SnSi4C3Ge2 (R3m)

The starting structure is that of SiC (F-43m), with 1/5 of the Si replaced by Sn and 2/5 of the C replaced by Ge in one ordered arrangement.

Method
Structure relaxed by LDA in the program VASP. Relaxed separately: the machine-learned potential PET-MAD-S 1.6.

Computing times, on virtual CPUs of a shared server
Method | k-points | One run
LDA (VASP) | 9×9×9 | 4.4 min on 2 CPUs
r2SCAN (VASP) | 9×9×9 | 5.6 min on 16 CPUs
PET-MAD-S 1.6 | n/a | under 1 s on 1 CPU
One run is the wall time to compute the 10-atom cell from scratch, at fixed geometry with those k-points, plus any analysis of its bands, orbitals and charges, which differs between methods.

The density of states is a broadened average over interpolated bands, and can be 20% or more from the value at the Fermi level itself. The formation energy's elemental references include diamond-cubic C.

Structure
The crystal is trigonal (R3m). Its primitive cell in extended XYZ format, in Å:
10
Lattice="1.7244 2.9868 0 -1.7244 2.9868 0 0 -1.9912 14.5511" pbc="T T T"
C 0 3.982 13.94
C 0 1.991 11.53
C 0 0 9.097
Si 0 3.982 12.082
Si 0 1.991 9.656
Si 0 0 7.217
Si 0 3.982 3.816
Ge 0 3.982 6.14
Ge 0 1.991 2.755
Sn 0 1.991 0.159

Properties
Method | Formation energy (eV/atom) | Volume per atom (Å³) | Bulk modulus (GPa) | Density of states at E_F (states/eV per atom)
LDA | 0.346 | 14.99 | n/a | 0.13
PET-MAD-S 1.6 | 0.312 | 15.39 | 122 | n/a

It has no band gap in LDA.

Stability
At 0 K, PET-MAD-S 1.6 finds no imaginary vibration in a supercell of 40 atoms. In LDA it is unstable against its elements.